Relaxed structures: LaPdIn4

In LaPdIn4, one In atom in 16 (6-fold site) was replaced by Ga or Cd. All runs used one cell of 24 atoms, in which the atoms and the lattice relaxed.

LaPdIn4 (P21/m), relaxed in r2SCAN:
{"group": "P2_1/m", "cell": {"a": 4.594, "b": 7.378, "c": 8.838, "beta": 104.99}, "sites": [["In", "2a", 0, 0, 0], ["In", "2e", 0.4298, 0.75, 0.8609], ["In", "4f", 0.1848, 0.0503, 0.3686], ["La", "2e", 0.3802, 0.25, 0.7611], ["Pd", "2e", 0.2741, 0.75, 0.5498]]}

LaPdIn4 (P21/m), relaxed in PBEsol:
{"group": "P2_1/m", "cell": {"a": 4.557, "b": 7.285, "c": 8.752, "beta": 105.03}, "sites": [["In", "2a", 0, 0, 0], ["In", "2e", 0.4312, 0.75, 0.8635], ["In", "4f", 0.1839, 0.0495, 0.3668], ["La", "2e", 0.379, 0.25, 0.7587], ["Pd", "2e", 0.2747, 0.75, 0.5508]]}

LaPdIn4 (P21/m), relaxed in r2SCAN+D3(BJ):
{"group": "P2_1/m", "cell": {"a": 4.568, "b": 7.328, "c": 8.783, "beta": 104.99}, "sites": [["In", "2a", 0, 0, 0], ["In", "2e", 0.4302, 0.75, 0.8615], ["In", "4f", 0.1842, 0.0502, 0.3674], ["La", "2e", 0.38, 0.25, 0.7608], ["Pd", "2e", 0.2742, 0.75, 0.5496]]}

LaPdIn4 (P21/m), relaxed in HSE06:
{"group": "P2_1/m", "cell": {"a": 4.591, "b": 7.387, "c": 8.828, "beta": 105.0}, "sites": [["In", "2a", 0, 0, 0], ["In", "2e", 0.4296, 0.75, 0.8605], ["In", "4f", 0.1848, 0.0506, 0.3685], ["La", "2e", 0.3801, 0.25, 0.7608], ["Pd", "2e", 0.2737, 0.75, 0.5492]]}

Ga substituting for In (6-fold site) in LaPdIn4 (P21/m), 1 in 16, relaxed in r2SCAN:
{"group": "P-1", "cell": {"a": 8.668, "b": 8.672, "c": 8.818, "alpha": 98.11, "beta": 97.49, "gamma": 116.36}, "sites": [["Ga", "1c", 0, 0.5, 0], ["In", "1d", 0.5, 0, 0], ["In", "2i", 0.0845, 0.8297, 0.8612], ["In", "2i", 0.1176, 0.5653, 0.3657], ["In", "2i", 0.1827, 0.1323, 0.6319], ["In", "2i", 0.2526, 0.2459, 0.9988], ["In", "2i", 0.3191, 0.3656, 0.3683], ["In", "2i", 0.3821, 0.933, 0.6324], ["In", "2i", 0.3998, 0.6541, 0.1381], ["La", "2i", 0.1845, 0.9291, 0.237], ["La", "2i", 0.3105, 0.5651, 0.7633], ["Pd", "2i", 0.0117, 0.761, 0.5488], ["Pd", "2i", 0.4868, 0.7379, 0.4492]]}

Ga substituting for In (6-fold site) in LaPdIn4 (P21/m), 1 in 16, relaxed in PBEsol:
{"group": "P-1", "cell": {"a": 8.568, "b": 8.572, "c": 8.733, "alpha": 98.13, "beta": 97.58, "gamma": 116.07}, "sites": [["Ga", "1c", 0, 0.5, 0], ["In", "1d", 0.5, 0, 0], ["In", "2i", 0.0858, 0.8307, 0.8638], ["In", "2i", 0.1165, 0.5653, 0.3638], ["In", "2i", 0.1828, 0.1331, 0.6337], ["In", "2i", 0.2523, 0.2463, 0.9989], ["In", "2i", 0.3189, 0.3649, 0.3666], ["In", "2i", 0.383, 0.933, 0.634], ["In", "2i", 0.3993, 0.654, 0.1354], ["La", "2i", 0.1852, 0.9304, 0.2396], ["La", "2i", 0.3105, 0.5646, 0.7606], ["Pd", "2i", 0.012, 0.7613, 0.5498], ["Pd", "2i", 0.4864, 0.7376, 0.4481]]}

Ga substituting for In (6-fold site) in LaPdIn4 (P21/m), 1 in 16, relaxed in r2SCAN+D3(BJ):
{"group": "P-1", "cell": {"a": 8.612, "b": 8.615, "c": 8.759, "alpha": 98.09, "beta": 97.54, "gamma": 116.29}, "sites": [["Ga", "1c", 0, 0.5, 0], ["In", "1d", 0.5, 0, 0], ["In", "2i", 0.0849, 0.83, 0.8619], ["In", "2i", 0.1171, 0.565, 0.3642], ["In", "2i", 0.183, 0.1326, 0.633], ["In", "2i", 0.2526, 0.2459, 0.9988], ["In", "2i", 0.3187, 0.3653, 0.3672], ["In", "2i", 0.3826, 0.9333, 0.6336], ["In", "2i", 0.3997, 0.6541, 0.1373], ["La", "2i", 0.1846, 0.9295, 0.2375], ["La", "2i", 0.3107, 0.565, 0.7627], ["Pd", "2i", 0.0118, 0.7609, 0.5484], ["Pd", "2i", 0.4867, 0.7379, 0.4495]]}

Ga substituting for In (6-fold site) in LaPdIn4 (P21/m), 1 in 16, relaxed in HSE06:
{"group": "P-1", "cell": {"a": 8.674, "b": 8.678, "c": 8.804, "alpha": 98.07, "beta": 97.55, "gamma": 116.42}, "sites": [["Ga", "1c", 0, 0.5, 0], ["In", "1d", 0.5, 0, 0], ["In", "2i", 0.085, 0.8306, 0.8609], ["In", "2i", 0.1178, 0.5651, 0.3658], ["In", "2i", 0.183, 0.1322, 0.6319], ["In", "2i", 0.252, 0.2464, 0.9989], ["In", "2i", 0.3188, 0.3659, 0.3683], ["In", "2i", 0.382, 0.9332, 0.6326], ["In", "2i", 0.4011, 0.6548, 0.1385], ["La", "2i", 0.1848, 0.9294, 0.2376], ["La", "2i", 0.3107, 0.5652, 0.7628], ["Pd", "2i", 0.0116, 0.7608, 0.548], ["Pd", "2i", 0.4868, 0.7382, 0.45]]}

Cd substituting for In (6-fold site) in LaPdIn4 (P21/m), 1 in 16, relaxed in r2SCAN:
{"group": "P-1", "cell": {"a": 8.654, "b": 8.655, "c": 8.845, "alpha": 98.07, "beta": 97.64, "gamma": 115.77}, "sites": [["Cd", "1c", 0, 0.5, 0], ["In", "1d", 0.5, 0, 0], ["In", "2i", 0.0673, 0.6132, 0.3628], ["In", "2i", 0.132, 0.1838, 0.6305], ["In", "2i", 0.1589, 0.9041, 0.1376], ["In", "2i", 0.2492, 0.2508, 0.0012], ["In", "2i", 0.3347, 0.5889, 0.8623], ["In", "2i", 0.367, 0.3168, 0.3671], ["In", "2i", 0.4321, 0.883, 0.6314], ["La", "2i", 0.0647, 0.8176, 0.7589], ["La", "2i", 0.4387, 0.6852, 0.2404], ["Pd", "2i", 0.2371, 0.9871, 0.4481], ["Pd", "2i", 0.2631, 0.5134, 0.5519]]}

Cd substituting for In (6-fold site) in LaPdIn4 (P21/m), 1 in 16, relaxed in PBEsol:
{"group": "P-1", "cell": {"a": 8.552, "b": 8.553, "c": 8.76, "alpha": 98.19, "beta": 97.63, "gamma": 115.46}, "sites": [["Cd", "1c", 0, 0.5, 0], ["In", "1d", 0.5, 0, 0], ["In", "2i", 0.0675, 0.6124, 0.3612], ["In", "2i", 0.1329, 0.1838, 0.6321], ["In", "2i", 0.158, 0.9027, 0.1348], ["In", "2i", 0.2497, 0.2505, 0.0013], ["In", "2i", 0.3348, 0.5896, 0.8649], ["In", "2i", 0.3664, 0.3168, 0.3657], ["In", "2i", 0.432, 0.884, 0.6333], ["La", "2i", 0.0637, 0.8172, 0.7567], ["La", "2i", 0.4392, 0.6854, 0.2426], ["Pd", "2i", 0.2369, 0.9865, 0.4468], ["Pd", "2i", 0.2631, 0.5137, 0.553]]}

Cd substituting for In (6-fold site) in LaPdIn4 (P21/m), 1 in 16, relaxed in r2SCAN+D3(BJ):
{"group": "P-1", "cell": {"a": 8.599, "b": 8.6, "c": 8.79, "alpha": 98.08, "beta": 97.65, "gamma": 115.73}, "sites": [["Cd", "1c", 0, 0.5, 0], ["In", "1d", 0.5, 0, 0], ["In", "2i", 0.0671, 0.6131, 0.3619], ["In", "2i", 0.1324, 0.184, 0.6316], ["In", "2i", 0.1589, 0.904, 0.1369], ["In", "2i", 0.2491, 0.2508, 0.0012], ["In", "2i", 0.335, 0.5892, 0.8629], ["In", "2i", 0.3667, 0.3167, 0.3661], ["In", "2i", 0.4323, 0.8834, 0.6324], ["La", "2i", 0.0646, 0.8175, 0.7585], ["La", "2i", 0.4387, 0.6853, 0.2407], ["Pd", "2i", 0.2372, 0.9871, 0.4482], ["Pd", "2i", 0.263, 0.5134, 0.5516]]}

Cd substituting for In (6-fold site) in LaPdIn4 (P21/m), 1 in 16, relaxed in HSE06:
{"group": "P-1", "cell": {"a": 8.663, "b": 8.664, "c": 8.838, "alpha": 98.05, "beta": 97.62, "gamma": 115.91}, "sites": [["Cd", "1c", 0, 0.5, 0], ["In", "1d", 0.5, 0, 0], ["In", "2i", 0.0673, 0.6133, 0.363], ["In", "2i", 0.1318, 0.184, 0.6306], ["In", "2i", 0.1596, 0.9049, 0.1383], ["In", "2i", 0.249, 0.2509, 0.001], ["In", "2i", 0.3352, 0.5891, 0.8616], ["In", "2i", 0.3671, 0.3165, 0.3669], ["In", "2i", 0.4322, 0.883, 0.6316], ["La", "2i", 0.0645, 0.8178, 0.7587], ["La", "2i", 0.4389, 0.6851, 0.2407], ["Pd", "2i", 0.2373, 0.9874, 0.4489], ["Pd", "2i", 0.2632, 0.5131, 0.5512]]}
